Relaxed structures: SrLaAu4Sn4

In SrLaAu4Sn4, every La atom was replaced by Ca, Ba or Eu. Each began in the structure of SrLaAu4Sn4, and the atoms and the lattice relaxed within its symmetry.

SrLaAu4Sn4 (P4mm), unstable to distortion according to a learned potential, relaxed in PBEsol (VASP):
{"group": "P4mm", "cell": {"a": 4.638, "c": 11.25}, "sites": [["Au", "1a", 0, 0, 0.3632], ["Au", "1b", 0.5, 0.5, 0.6365], ["Au", "2c", 0, 0.5, 0.0036], ["La", "1b", 0.5, 0.5, 0.234], ["Sn", "1a", 0, 0, 0.1307], ["Sn", "1b", 0.5, 0.5, 0.8725], ["Sn", "2c", 0, 0.5, 0.4976], ["Sr", "1a", 0, 0, 0.7607]]}

SrLaAu4Sn4 (P4mm), unstable to distortion according to a learned potential, relaxed in r2SCAN (VASP):
{"group": "P4mm", "cell": {"a": 4.684, "c": 11.328}, "sites": [["Au", "1a", 0, 0, 0.3636], ["Au", "1b", 0.5, 0.5, 0.6364], ["Au", "2c", 0, 0.5, 0.0036], ["La", "1b", 0.5, 0.5, 0.2332], ["Sn", "1a", 0, 0, 0.1304], ["Sn", "1b", 0.5, 0.5, 0.8727], ["Sn", "2c", 0, 0.5, 0.4979], ["Sr", "1a", 0, 0, 0.7607]]}

SrLaAu4Sn4 (P4mm), unstable to distortion according to a learned potential, relaxed in BLYP (SIESTA):
{"group": "P4mm", "cell": {"a": 4.871, "c": 11.773}, "sites": [["Au", "1a", 0, 0, 0.3616], ["Au", "1b", 0.5, 0.5, 0.6409], ["Au", "2c", 0, 0.5, 0.004], ["La", "1b", 0.5, 0.5, 0.2191], ["Sn", "1a", 0, 0, 0.1306], ["Sn", "1b", 0.5, 0.5, 0.8749], ["Sn", "2c", 0, 0.5, 0.4975], ["Sr", "1a", 0, 0, 0.7699]]}

SrCaAu4Sn4 (P4mm), unstable to distortion according to a learned potential, relaxed in r2SCAN (VASP):
{"group": "P4mm", "cell": {"a": 4.628, "c": 11.535}, "sites": [["Au", "1a", 0, 0, 0.3613], ["Au", "1b", 0.5, 0.5, 0.6403], ["Au", "2c", 0, 0.5, 0.0032], ["Ca", "1b", 0.5, 0.5, 0.2306], ["Sn", "1a", 0, 0, 0.1326], ["Sn", "1b", 0.5, 0.5, 0.8723], ["Sn", "2c", 0, 0.5, 0.4979], ["Sr", "1a", 0, 0, 0.7605]]}

BaSrAu4Sn4 (P4mm), relaxed in r2SCAN (VASP):
{"group": "P4mm", "cell": {"a": 4.765, "c": 11.348}, "sites": [["Au", "1a", 0, 0, 0.3655], ["Au", "1b", 0.5, 0.5, 0.6343], ["Au", "2c", 0, 0.5, 0.9961], ["Ba", "1b", 0.5, 0.5, 0.2434], ["Sn", "1a", 0, 0, 0.1239], ["Sn", "1b", 0.5, 0.5, 0.8707], ["Sn", "2c", 0, 0.5, 0.5035], ["Sr", "1a", 0, 0, 0.763]]}

BaSrAu4Sn4 (P4mm), relaxed in BLYP (SIESTA):
{"group": "P4mm", "cell": {"a": 4.958, "c": 11.816}, "sites": [["Au", "1a", 0, 0, 0.3608], ["Au", "1b", 0.5, 0.5, 0.6387], ["Au", "2c", 0, 0.5, 0.9956], ["Ba", "1b", 0.5, 0.5, 0.2382], ["Sn", "1a", 0, 0, 0.121], ["Sn", "1b", 0.5, 0.5, 0.8727], ["Sn", "2c", 0, 0.5, 0.5042], ["Sr", "1a", 0, 0, 0.769]]}
